Relaxed structures: VCoAg

Biaxial strain was applied to VCoAg in the (001) plane. Positive strain is tensile. Indices refer to the conventional cell of the ordered crystal (Imm2). On the tetragonal axes of the simpler crystal in which V and Co aren't told apart, (001) is of the type {001}. The atoms and the rest of the lattice relaxed, so that the only stress is the imposed one.

VCoAg (Imm2), -1.5% biaxial strain in the (001) plane, relaxed in PBE (GPAW) (doubtful):
{"group": "Imm2", "cell": {"a": 2.922, "b": 3.07, "c": 9.279}, "sites": [["Ag", "2a", 0, 0, 0.331], ["Co", "2a", 0, 0, 0.6409], ["V", "2a", 0, 0, 0.0281]]}

VCoAg (Imm2), +1.5% biaxial strain in the (001) plane, relaxed in PBE (GPAW) (doubtful):
{"group": "Imm2", "cell": {"a": 3.011, "b": 3.164, "c": 8.877}, "sites": [["Ag", "2a", 0, 0, 0.3319], ["Co", "2a", 0, 0, 0.6408], ["V", "2a", 0, 0, 0.0273]]}

VCoAg (Imm2), +3% biaxial strain in the (001) plane, relaxed in PBE (GPAW) (doubtful):
{"group": "Imm2", "cell": {"a": 3.055, "b": 3.211, "c": 8.735}, "sites": [["Ag", "2a", 0, 0, 0.3321], ["Co", "2a", 0, 0, 0.6415], ["V", "2a", 0, 0, 0.0264]]}

VCoAg (Imm2), +3% biaxial strain in the (001) plane, other dimensions held, relaxed in PBE (GPAW) (doubtful):
{"group": "Imm2", "cell": {"a": 3.055, "b": 3.211, "c": 9.05}, "sites": [["Ag", "2a", 0, 0, 0.3321], ["Co", "2a", 0, 0, 0.6387], ["V", "2a", 0, 0, 0.0293]]}
